Relaxed structures: WMoS3Se

The amount of Sb in WMoS3Se was varied, by putting it in place of one S atom (site 5 of 6) in cells of 24 and 12 atoms. In each cell the atoms and the lattice relaxed.

WMoS3Se (Cm), relaxed in PBE+D3(BJ) (VASP):
{"group": "Cm", "cell": {"a": 25.203, "b": 3.183, "c": 5.509, "beta": 102.53}, "sites": [["Mo", "2a", 0.1261, 0, 0.7967], ["Mo", "2a", 0.3761, 0, 0.7106], ["S", "2a", 0.0628, 0.5, 0.8969], ["S", "2a", 0.1887, 0, 0.5227], ["S", "2a", 0.19, 0.5, 0.0219], ["S", "2a", 0.3128, 0, 0.9798], ["S", "2a", 0.4388, 0.5, 0.6048], ["S", "2a", 0.4398, 0, 0.1054], ["Se", "2a", 0.0562, 0, 0.3909], ["Se", "2a", 0.3059, 0.5, 0.4732], ["W", "2a", 0.1264, 0.5, 0.2893], ["W", "2a", 0.3763, 0.5, 0.2078]]}

Sb substituting for S (site 5 of 6) in WMoS3Se (Cm), 8.33% Sb, spin-polarized, relaxed in PBE+D3(BJ) (VASP):
24
Lattice="-1.1549 -3.1906 5.4121 1.1537 -3.1906 -5.4124 11.6971 1.5977 5.1605" pbc="T T T"
W 3.912 -3.19 -3.016
S 2.014 -3.183 -1.536
Se 5.211 -3.183 -0.851
Mo 3.331 -4.786 -0.317
Mo 3.314 -1.595 -0.305
S 7.817 -1.591 0.644
Sb 0.949 -4.785 1.032
S 1.412 -1.594 1.167
Se 10.998 -1.602 1.33
S 4.431 -4.786 1.808
S 4.462 -1.595 1.809
W 2.758 -3.19 2.397
Mo 8.92 -1.591 2.785
S 7.203 -3.188 3.339
S 7.202 0.002 3.335
S 0.859 -3.197 3.877
S 10.252 -3.189 3.982
S 10.264 0.002 3.992
Se 4.056 -3.198 4.56
W 8.352 0.002 5.445
W 8.361 -3.189 5.45
S 6.661 -1.595 6.056
Se 9.843 -1.585 6.743
Mo 7.765 -1.596 8.197

Sb substituting for S (site 5 of 6) in WMoS3Se (Cm), 16.7% Sb, spin-polarized, relaxed in PBE+D3(BJ) (VASP):
12
Lattice="0 3.1568 0 -1.185 0 5.4261 12.0441 -1.5784 5.1787" pbc="T T T"
Sb 1.049 1.578 0.992
W 2.942 0 2.424
S 7.414 0 3.365
S 1.017 0 3.867
Se 4.242 0 4.575
Mo 2.327 1.578 5.101
W 8.569 0 5.483
S 6.862 1.578 6.088
Se 10.049 1.578 6.801
S 3.439 1.578 7.243
Mo 7.955 1.578 8.238
S 9.291 0 9.451
